Computed properties of La2CrFeO6 (Fm-3m)

This crystal was built from La2MnNiO6 (Fm-3m) by replacing Ni by Fe, then replacing Mn by Cr.

How was it computed?
GPAW relaxed the cell in PBE, with GPAW's PBE PAW data sets, plane waves to 800 eV, Gaussian smearing of 0.1 eV. A copy was also relaxed with the machine-learned potential PET-OMat-S.

Computing times, on virtual CPUs of a shared server
Method | k-points | One run
PBE (GPAW) | 7×7×7 | 2.2 min on 8 CPUs
PET-OMat-S | n/a | under 1 s on 1 CPU
One run is the wall time to compute the 10-atom cell from scratch, at fixed geometry with those k-points, plus any analysis of its bands, orbitals and charges, which differs between methods.

A machine-learned potential finds that this structure, once disturbed, distorts and gains at least 77 meV per atom. The density of states is a broadened average over interpolated bands, and can be 20% or more from the value at the Fermi level itself. PBE often misses the gap of magnetic compounds like this one. Bulk La2CrFeO6 was computed with parallel spins. At its relaxed geometry under PBE, one antiparallel start ends about 125 meV per magnetic atom lower, so the moment, gap and stability given are not the ground state's.

Where are the atoms?
The crystal is cubic (Fm-3m). Its primitive cell in fractional coordinates:
a, b, c = 5.546, 5.546, 5.546 Å; α, β, γ = 60°, 60°, 60°
O 0.7469 0.7469 0.2531
O 0.2531 0.7469 0.2531
O 0.7469 0.2531 0.2531
O 0.2531 0.2531 0.7469
O 0.7469 0.2531 0.7469
O 0.2531 0.7469 0.7469
Cr 0.5 0.5 0.5
Fe 0 0 0
La 0.25 0.25 0.25
La 0.75 0.75 0.75

What does the calculation predict?
Property | PBE | PET-OMat-S
Formation energy (eV/atom) | −2.483 | n/a
Spin moment per atom (μB) | 0.75 | n/a
Volume per atom (Å³) | 12.07 | 12.21
Bulk modulus (GPa) | n/a | 50
Density of states at E_F (states/eV per atom) | 0.51 | n/a

It has no band gap in PBE, and the states at the Fermi level are mainly Cr d and Fe d.

What is known of its stability?
At 0 K, PET-OMat-S finds it unstable, with imaginary vibration at the zone centre (down to 240i cm⁻¹).